Crystal record: Sr3Zn6Al3PbGe2 (Fmm2)

Sr3Zn6Al3PbGe2 was modelled from SrZn2GaGe (I4mm) by replacing 33.3% of the Ge by Pb in an ordered pattern, then replacing Ga by Al.

How was it computed?
r2SCAN: meta-GGA DFT (VASP), gave the structure
PBEsol: plane-wave DFT (VASP), relaxed for itself
PET-OMat-S: machine-learned potential, relaxed for itself

Computing times, on virtual CPUs of a shared Intel Xeon server
Method | k-points | One run
r2SCAN (VASP) | 6×6×6 | 11 min on 16 CPUs
PBEsol (VASP) | 6×6×6 | 3.1 min on 8 CPUs
PET-OMat-S | n/a | under 1 s on 1 CPU
One run is the wall time to compute the 15-atom cell from scratch, at fixed geometry with those k-points, plus any analysis of its bands, orbitals and charges, which differs between methods.

The density of states is a broadened average over interpolated bands, and can be 20% or more from the value at the Fermi level itself.

What does the calculation predict?
Method | Formation energy (eV/atom) | Volume per atom (Å³) | Bulk modulus (GPa) | Density of states within 0.4 eV of E_F (states/eV per atom)
r2SCAN | −0.351 | 21.39 | n/a | 0.26
PBEsol | −0.305 | 20.90 | n/a | 0.27
PET-OMat-S | −0.304 | 22.06 | 48 | n/a

It has no band gap in r2SCAN.

What is known of its stability?
At 0 K, PET-OMat-S finds no imaginary vibration in a supercell of 60 atoms.

Where are the atoms?
The crystal is orthorhombic (Fmm2). Its primitive cell in POSCAR format:
Sr3Zn6Al3PbGe2
1.0
-4.4102 -4.4102 0
2.2051 2.2051 5.4936
-4.4171 8.8273 0
Zn Al Pb Ge Sr
6 3 1 2 3
Direct
0.457 0.5104 0.8554
0.7201 0.5104 0.4779
0.0824 0.4981 0.1667
0.9088 0.5104 0.8554
0.2683 0.5104 0.4779
0.5824 0.4981 0.1667
0.3791 0.7558 0.0023
0.7034 0.7401 0.6667
0.0434 0.7558 0.331
0.9592 0.2518 0.6667
0.2718 0.2186 0.325
0.6134 0.2186 0.0083
0.0042 0.0066 0.0017
0.3273 0.9878 0.6667
0.6691 0.0066 0.3317